Relaxed structures: HfCo2NiSi5

One point defect at a time was put into HfCo2NiSi5: Si vacancy (site 4 of 5); N interstitial. The perfect cell has 36 atoms. Its lattice was held, and the atoms relaxed.

HfCo2NiSi5 (P3m1), relaxed in PBEsol:
{"group": "P3m1", "cell": {"a": 3.85, "c": 9.64}, "sites": [["Co", "1a", 0, 0, 0.6495], ["Co", "1b", "1/3", "2/3", 0.0232], ["Hf", "1a", 0, 0, 0.9147], ["Ni", "1c", "2/3", "1/3", 0.3367], ["Si", "1a", 0, 0, 0.4151], ["Si", "1b", "1/3", "2/3", 0.2551], ["Si", "1b", "1/3", "2/3", 0.7321], ["Si", "1c", "2/3", "1/3", 0.0911], ["Si", "1c", "2/3", "1/3", 0.5826]]}

HfCo2NiSi5 (P3m1), relaxed in r2SCAN+rVV10:
{"group": "P3m1", "cell": {"a": 3.845, "c": 9.664}, "sites": [["Co", "1a", 0, 0, 0.9754], ["Co", "1c", "2/3", "1/3", 0.351], ["Hf", "1c", "2/3", "1/3", 0.085], ["Ni", "1b", "1/3", "2/3", 0.6632], ["Si", "1a", 0, 0, 0.2699], ["Si", "1a", 0, 0, 0.7444], ["Si", "1b", "1/3", "2/3", 0.4181], ["Si", "1b", "1/3", "2/3", 0.908], ["Si", "1c", "2/3", "1/3", 0.5849]]}

A neutral Si vacancy (site 4 of 5) in HfCo2NiSi5 (P3m1), 36-atom cell, relaxed in r2SCAN:
{"group": "P3m1", "cell": {"a": 7.702, "c": 9.691}, "sites": [["Co", "1b", "1/3", "2/3", 0.989], ["Co", "1c", "2/3", "1/3", 0.3508], ["Co", "3d", 0.166, 0.3321, 0.351], ["Co", "3d", 0.3357, 0.1679, 0.9708], ["Hf", "1c", "2/3", "1/3", 0.0797], ["Hf", "3d", 0.1614, 0.3228, 0.085], ["Ni", "1a", 0, 0, 0.6801], ["Ni", "3d", 0.002, 0.501, 0.6613], ["Si", "1a", 0, 0, 0.4241], ["Si", "1b", "1/3", "2/3", 0.2616], ["Si", "1b", "1/3", "2/3", 0.75], ["Si", "1c", "2/3", "1/3", 0.5841], ["Si", "3d", 0.0017, 0.5009, 0.4175], ["Si", "3d", 0.0073, 0.5037, 0.906], ["Si", "3d", 0.1642, 0.3283, 0.5866], ["Si", "3d", 0.3355, 0.1678, 0.2708], ["Si", "3d", 0.3379, 0.1689, 0.7415]]}

A neutral Si vacancy (site 4 of 5) in HfCo2NiSi5 (P3m1), 36-atom cell, relaxed in PBEsol:
{"group": "P3m1", "cell": {"a": 7.699, "c": 9.64}, "sites": [["Co", "1b", "1/3", "2/3", 0.9908], ["Co", "1c", "2/3", "1/3", 0.3501], ["Co", "3d", 0.1659, 0.3319, 0.3501], ["Co", "3d", 0.3368, 0.1684, 0.9729], ["Hf", "1c", "2/3", "1/3", 0.0808], ["Hf", "3d", 0.161, 0.322, 0.0848], ["Ni", "1a", 0, 0, 0.6819], ["Ni", "3d", 0.0022, 0.5011, 0.6613], ["Si", "1a", 0, 0, 0.4233], ["Si", "1b", "1/3", "2/3", 0.2591], ["Si", "1b", "1/3", "2/3", 0.7505], ["Si", "1c", "2/3", "1/3", 0.5843], ["Si", "3d", 0.0019, 0.5009, 0.4164], ["Si", "3d", 0.0069, 0.5035, 0.9069], ["Si", "3d", 0.1639, 0.3278, 0.5867], ["Si", "3d", 0.3355, 0.1678, 0.2684], ["Si", "3d", 0.3375, 0.1688, 0.7425]]}

A neutral Si vacancy (site 4 of 5) in HfCo2NiSi5 (P3m1), 36-atom cell, relaxed in r2SCAN+rVV10:
{"group": "P3m1", "cell": {"a": 7.69, "c": 9.664}, "sites": [["Co", "1b", "1/3", "2/3", 0.989], ["Co", "1c", "2/3", "1/3", 0.3503], ["Co", "3d", 0.166, 0.332, 0.3508], ["Co", "3d", 0.3353, 0.1677, 0.9714], ["Hf", "1c", "2/3", "1/3", 0.0797], ["Hf", "3d", 0.1615, 0.323, 0.085], ["Ni", "1a", 0, 0, 0.6819], ["Ni", "3d", 0.0017, 0.5009, 0.6611], ["Si", "1a", 0, 0, 0.4245], ["Si", "1b", "1/3", "2/3", 0.2613], ["Si", "1b", "1/3", "2/3", 0.7497], ["Si", "1c", "2/3", "1/3", 0.5838], ["Si", "3d", 0.0016, 0.5008, 0.4172], ["Si", "3d", 0.0071, 0.5036, 0.9059], ["Si", "3d", 0.164, 0.328, 0.5867], ["Si", "3d", 0.3356, 0.1678, 0.2701], ["Si", "3d", 0.338, 0.169, 0.7419]]}

A neutral N interstitial in HfCo2NiSi5 (P3m1), 36-atom cell, relaxed in r2SCAN:
{"group": "P3m1", "cell": {"a": 7.702, "c": 9.691}, "sites": [["Co", "1a", 0, 0, 0.9296], ["Co", "1b", "1/3", "2/3", 0.3472], ["Co", "3d", 0.3387, 0.1693, 0.3578], ["Co", "3d", 0.5, 0, 0.9821], ["Hf", "1b", "1/3", "2/3", 0.088], ["Hf", "3d", 0.3158, 0.1579, 0.0882], ["N", "1a", 0, 0, 0.1271], ["Ni", "1c", "2/3", "1/3", 0.6734], ["Ni", "3d", 0.1703, 0.3405, 0.6591], ["Si", "1a", 0, 0, 0.3053], ["Si", "1a", 0, 0, 0.7127], ["Si", "1b", "1/3", "2/3", 0.5815], ["Si", "1c", "2/3", "1/3", 0.4264], ["Si", "1c", "2/3", "1/3", 0.9183], ["Si", "3d", 0.0002, 0.5001, 0.7482], ["Si", "3d", 0.1697, 0.3394, 0.4164], ["Si", "3d", 0.1703, 0.3407, 0.9009], ["Si", "3d", 0.3385, 0.1693, 0.5875], ["Si", "3d", 0.5033, 0.0065, 0.2682]]}

A neutral N interstitial in HfCo2NiSi5 (P3m1), 36-atom cell, relaxed in PBEsol:
{"group": "P3m1", "cell": {"a": 7.699, "c": 9.64}, "sites": [["Co", "1a", 0, 0, 0.9291], ["Co", "1b", "1/3", "2/3", 0.3462], ["Co", "3d", 0.3389, 0.1694, 0.3571], ["Co", "3d", 0.5002, 0.0003, 0.9845], ["Hf", "1b", "1/3", "2/3", 0.0887], ["Hf", "3d", 0.3139, 0.157, 0.0884], ["N", "1a", 0, 0, 0.1266], ["Ni", "1c", "2/3", "1/3", 0.6744], ["Ni", "3d", 0.1705, 0.341, 0.6591], ["Si", "1a", 0, 0, 0.3065], ["Si", "1a", 0, 0, 0.7113], ["Si", "1b", "1/3", "2/3", 0.5814], ["Si", "1c", "2/3", "1/3", 0.4257], ["Si", "1c", "2/3", "1/3", 0.9202], ["Si", "3d", 0, 0.5, 0.7493], ["Si", "3d", 0.1701, 0.3401, 0.4154], ["Si", "3d", 0.1703, 0.3406, 0.9017], ["Si", "3d", 0.3392, 0.1696, 0.5876], ["Si", "3d", 0.5037, 0.0073, 0.2651]]}

A neutral N interstitial in HfCo2NiSi5 (P3m1), 36-atom cell, relaxed in r2SCAN+rVV10:
{"group": "P3m1", "cell": {"a": 7.69, "c": 9.664}, "sites": [["Co", "1a", 0, 0, 0.9293], ["Co", "1b", "1/3", "2/3", 0.3472], ["Co", "3d", 0.3387, 0.1694, 0.3576], ["Co", "3d", 0.5, 0.0001, 0.9827], ["Hf", "1b", "1/3", "2/3", 0.0884], ["Hf", "3d", 0.3155, 0.1577, 0.0882], ["N", "1a", 0, 0, 0.1271], ["Ni", "1c", "2/3", "1/3", 0.6735], ["Ni", "3d", 0.1703, 0.3405, 0.6591], ["Si", "1a", 0, 0, 0.3057], ["Si", "1a", 0, 0, 0.7122], ["Si", "1b", "1/3", "2/3", 0.5817], ["Si", "1c", "2/3", "1/3", 0.4261], ["Si", "1c", "2/3", "1/3", 0.9185], ["Si", "3d", 0.0002, 0.5001, 0.7484], ["Si", "3d", 0.1698, 0.3395, 0.416], ["Si", "3d", 0.1704, 0.3407, 0.901], ["Si", "3d", 0.3387, 0.1694, 0.5875], ["Si", "3d", 0.5034, 0.0067, 0.2676]]}
